Tetragonal YPd4CuGa2 from first principles

This crystal was derived from YRh4CuGa2 (P4/mmm) by replacing Rh by Pd.

r2SCAN: meta-GGA DFT (our DFT code), gave the structure
HSE06: hybrid DFT (our DFT code), at the r2SCAN geometry
PBEsol: plane-wave DFT (our DFT code), relaxed for itself
HISS+SOC: hybrid DFT (our DFT code), at the r2SCAN geometry

Computing times, on virtual CPUs of a shared AMD EPYC server
Method | k-points | One run
r2SCAN (our DFT code) | 9×9×6 | 61 s on 1 CPU
r2SCAN (VASP) | 9×9×6 | not given
PBEsol (our DFT code) | 9×9×6 | 43 s on 1 CPU
MS0 (VASP) | 9×9×6 | not given
r2SCAN+SOC (our DFT code) | 9×9×6 | 81 s on 2 CPUs
HISS+SOC (our DFT code) | 7×7×5 | 2 min on 16 CPUs
HSE06 (our DFT code) | 7×7×5 | 42 s on 6 CPUs
One run is the wall time to compute the 8-atom cell from scratch, at fixed geometry with those k-points, plus any analysis of its bands, orbitals and charges, which differs between methods.

HSE06 tends to make a metal's bands too wide and its moments too large, so a GGA is often nearer to measurement. HISS+SOC tends to make a metal's bands too wide and its moments too large, so a GGA is often nearer to measurement. HISS is a doubly range-separated hybrid on PBE, with exact exchange only at middle range. The density of states is a broadened average over interpolated bands, and can be 20% or more from the value at the Fermi level itself.

data_YPd4CuGa2
_symmetry_space_group_name_H-M 'P4/mmm'
_symmetry_Int_Tables_number 123
_cell_length_a 4.416
_cell_length_b 4.416
_cell_length_c 6.453
_cell_angle_alpha 90
_cell_angle_beta 90
_cell_angle_gamma 90
loop_
_atom_site_label
_atom_site_fract_x
_atom_site_fract_y
_atom_site_fract_z
Cu1 0.5 0.5 0.5
Ga1 0 0 0.5
Ga2 0.5 0.5 0
Y1 0 0 0
Pd1 0 0.5 0.2754

Formation energy (eV/atom): r2SCAN gives −0.606, PBEsol gives −0.605
Volume per atom (Å³): r2SCAN gives 15.73, PBEsol gives 15.40
Bulk modulus (GPa): PBEsol gives 146
Density of states at E_F (states/eV per atom): r2SCAN gives 0.50, HSE06 gives 0.40, PBEsol gives 0.53, HISS+SOC gives 0.38
Highest phonon at Γ (cm⁻¹): PBEsol gives 221

It has no band gap in r2SCAN. It has none in HISS+SOC or HSE06 either.

At 0 K, PBEsol finds an imaginary vibration in a supercell of 144 atoms, which may only come from too few k-points.